Relaxed structures: GaAlP2

Shear strain was applied to GaAlP2 between [010] and [001]. The strain is the decrease of the right angle between them, in hundredths of a radian. Indices refer to the conventional cell of the ordered crystal (Pmc21). On the hexagonal axes of the simpler crystal in which Al and Ga aren't told apart, [001] is of the type <0001> and [010] is of the type <10-10>. Only the atoms relaxed in the strained cells.

GaAlP2 (Pmc21), +1.12% shear strain between [010] and [001], relaxed in PBE (VASP):
{"group": "Pm", "cell": {"a": 6.39, "b": 3.886, "c": 6.722, "beta": 90.64}, "sites": [["Al", "1a", 0.4993, 0, 0.6671], ["Al", "1a", 0.9995, 0, 0.3338], ["Ga", "1b", 0.0002, 0.5, 0.8339], ["Ga", "1b", 0.5004, 0.5, 0.1669], ["P", "1a", 0.3734, 0, 0.3331], ["P", "1a", 0.8732, 0, 0.6659], ["P", "1b", 0.3749, 0.5, 0.8322], ["P", "1b", 0.8751, 0.5, 0.1672]]}

GaAlP2 (Pmc21), +2.25% shear strain between [010] and [001], relaxed in PBE (VASP):
{"group": "Pm", "cell": {"a": 6.39, "b": 3.886, "c": 6.722, "beta": 91.29}, "sites": [["Al", "1a", 0.4992, 0, 0.6675], ["Al", "1a", 0.9996, 0, 0.3342], ["Ga", "1b", 0.0001, 0.5, 0.8344], ["Ga", "1b", 0.5005, 0.5, 0.1672], ["P", "1a", 0.3735, 0, 0.3325], ["P", "1a", 0.8731, 0, 0.6655], ["P", "1b", 0.3748, 0.5, 0.8317], ["P", "1b", 0.8752, 0.5, 0.1669]]}

GaAlP2 (Pmc21), +3.38% shear strain between [010] and [001], relaxed in PBE (VASP):
{"group": "Pm", "cell": {"a": 6.39, "b": 3.886, "c": 6.723, "beta": 91.94}, "sites": [["Al", "1a", 0.4991, 0, 0.6678], ["Al", "1a", 0.9997, 0, 0.3348], ["Ga", "1b", 0.0001, 0.5, 0.8349], ["Ga", "1b", 0.5006, 0.5, 0.1676], ["P", "1a", 0.3735, 0, 0.3319], ["P", "1a", 0.873, 0, 0.6651], ["P", "1b", 0.3746, 0.5, 0.8312], ["P", "1b", 0.8753, 0.5, 0.1667]]}
